Relaxed structures: HfZrN2

Superlattices of HfZrN2 and HfZrC2 were built with (0001) interfaces. Each has n planes of N and then n of C, and n was varied. Each stands free: its atoms and lattice relaxed, so the two kinds of layer share one in-plane lattice. The two pure crystals are given unstrained, in the same structure.

HfZrCN (P-6m2), 2 + 2 superlattice, relaxed in PBE (Quantum ESPRESSO):
{"group": "P-6m2", "cell": {"a": 3.224, "c": 11.042}, "sites": [["C", "2i", "2/3", "1/3", 0.3744], ["Hf", "1a", 0, 0, 0], ["Hf", "1b", 0, 0, 0.5], ["N", "2i", "2/3", "1/3", 0.1195], ["Zr", "2h", "1/3", "2/3", 0.255]]}

HfZrCN (P3m1), 3 + 3 superlattice, relaxed in PBE (Quantum ESPRESSO):
{"group": "P3m1", "cell": {"a": 3.225, "c": 16.557}, "sites": [["C", "1a", 0, 0, 0.2486], ["C", "1a", 0, 0, 0.4155], ["C", "1a", 0, 0, 0.5867], ["Hf", "1b", "1/3", "2/3", 0.3345], ["Hf", "1b", "1/3", "2/3", 0.6634], ["Hf", "1b", "1/3", "2/3", 0.9993], ["N", "1a", 0, 0, 0.0782], ["N", "1a", 0, 0, 0.7532], ["N", "1a", 0, 0, 0.9176], ["Zr", "1c", "2/3", "1/3", 0.1704], ["Zr", "1c", "2/3", "1/3", 0.4988], ["Zr", "1c", "2/3", "1/3", 0.8339]]}

HfZrCN (P-6m2), 4 + 4 superlattice, relaxed in PBE (Quantum ESPRESSO):
{"group": "P-6m2", "cell": {"a": 3.23, "c": 21.988}, "sites": [["C", "2i", "2/3", "1/3", 0.0637], ["C", "2i", "2/3", "1/3", 0.1888], ["Hf", "2g", 0, 0, 0.1239], ["Hf", "2g", 0, 0, 0.3751], ["N", "2i", "2/3", "1/3", 0.3171], ["N", "2i", "2/3", "1/3", 0.4378], ["Zr", "1c", "1/3", "2/3", 0], ["Zr", "1d", "1/3", "2/3", 0.5], ["Zr", "2h", "1/3", "2/3", 0.2474]]}

HfZrC2 (P-6m2), relaxed in PBE (Quantum ESPRESSO):
{"group": "P-6m2", "cell": {"a": 3.357, "c": 5.242}, "sites": [["C", "2h", "1/3", "2/3", 0.2456], ["Hf", "1e", "2/3", "1/3", 0], ["Zr", "1b", 0, 0, 0.5]]}
